Relaxed structures: Bi2TeO6

A uniaxial stress strained Bi2TeO6 along [010]. Positive strain is tensile. The atoms and the rest of the lattice relaxed, so that the only stress is the imposed one.

Bi2TeO6 (Cmce), -1% uniaxial strain along [010], relaxed in r2SCAN (VASP):
{"group": "Cmce", "cell": {"a": 5.39, "b": 16.477, "c": 5.403}, "sites": [["Bi", "8f", 0, 0.1723, 0.5115], ["O", "8e", 0.25, 0.027, 0.25], ["O", "8e", 0.25, 0.2492, 0.75], ["O", "8f", 0, 0.1107, 0.9264], ["Te", "4a", 0, 0, 0]]}

Bi2TeO6 (Cmce), -1% uniaxial strain along [010], relaxed in PBEsol (VASP):
{"group": "Cmce", "cell": {"a": 5.395, "b": 16.402, "c": 5.423}, "sites": [["Bi", "8f", 0, 0.1723, 0.5095], ["O", "8e", 0.25, 0.0308, 0.25], ["O", "8e", 0.25, 0.2499, 0.75], ["O", "8f", 0, 0.1117, 0.9213], ["Te", "4a", 0, 0, 0]]}

Bi2TeO6 (Cmce), +1% uniaxial strain along [010], relaxed in r2SCAN (VASP):
{"group": "Cmce", "cell": {"a": 5.377, "b": 16.81, "c": 5.372}, "sites": [["Bi", "8f", 0, 0.1727, 0.4878], ["O", "8e", 0.25, 0.0279, 0.75], ["O", "8e", 0.25, 0.2478, 0.25], ["O", "8f", 0, 0.1086, 0.0786], ["Te", "4a", 0, 0, 0]]}

Bi2TeO6 (Cmce), +1% uniaxial strain along [010], relaxed in PBEsol (VASP):
{"group": "Cmce", "cell": {"a": 5.381, "b": 16.734, "c": 5.39}, "sites": [["Bi", "8f", 0, 0.1728, 0.5102], ["O", "8e", 0.25, 0.0316, 0.25], ["O", "8e", 0.25, 0.2487, 0.75], ["O", "8f", 0, 0.1096, 0.9169], ["Te", "4a", 0, 0, 0]]}

Bi2TeO6 (Cmce), +2% uniaxial strain along [010], relaxed in r2SCAN (VASP):
{"group": "Cmce", "cell": {"a": 5.371, "b": 16.976, "c": 5.356}, "sites": [["Bi", "8f", 0, 0.1729, 0.4872], ["O", "8e", 0.25, 0.0283, 0.75], ["O", "8e", 0.25, 0.2471, 0.25], ["O", "8f", 0, 0.1076, 0.0812], ["Te", "4a", 0, 0, 0]]}

Bi2TeO6 (Cmce), +2% uniaxial strain along [010], relaxed in PBEsol (VASP):
{"group": "Cmce", "cell": {"a": 5.375, "b": 16.899, "c": 5.374}, "sites": [["Bi", "8f", 0, 0.173, 0.4894], ["O", "8e", 0.25, 0.0319, 0.75], ["O", "8e", 0.25, 0.248, 0.25], ["O", "8f", 0, 0.1086, 0.0852], ["Te", "4a", 0, 0, 0]]}

Bi2TeO6 (Cmce), +2% uniaxial strain along [010], other dimensions held, relaxed in r2SCAN (VASP):
{"group": "Cmce", "cell": {"a": 5.383, "b": 16.976, "c": 5.388}, "sites": [["Bi", "8f", 0, 0.1731, 0.514], ["O", "8e", 0.25, 0.0282, 0.25], ["O", "8e", 0.25, 0.2473, 0.75], ["O", "8f", 0, 0.1076, 0.919], ["Te", "4a", 0, 0, 0]]}

Bi2TeO6 (Cmce), +2% uniaxial strain along [010], other dimensions held, relaxed in PBEsol (VASP):
{"group": "Cmce", "cell": {"a": 5.388, "b": 16.899, "c": 5.406}, "sites": [["Bi", "8f", 0, 0.1732, 0.5119], ["O", "8e", 0.25, 0.0318, 0.25], ["O", "8e", 0.25, 0.2483, 0.75], ["O", "8f", 0, 0.1086, 0.9148], ["Te", "4a", 0, 0, 0]]}
